Relaxed structures: VNiSi

One point defect at a time was put into VNiSi: V vacancy; V-on-Ni antisite; V interstitial. The perfect cell has 24 atoms. Its lattice was held, and the atoms relaxed.

A neutral V-on-Ni antisite in VNiSi (F-43m), 24-atom cell, spin-polarized, relaxed in PBE (Quantum ESPRESSO):
{"group": "F-43m", "cell": {"a": 10.963}, "sites": [["Ni", "4b", 0, 0, 0.5], ["Ni", "24g", 0.0003, 0.25, 0.25], ["Si", "16e", 0.1249, 0.1249, 0.3751], ["Si", "16e", 0.1262, 0.1262, 0.8738], ["V", "4a", 0, 0, 0], ["V", "16e", 0.1244, 0.1244, 0.1244], ["V", "16e", 0.1262, 0.1262, 0.6262]]}
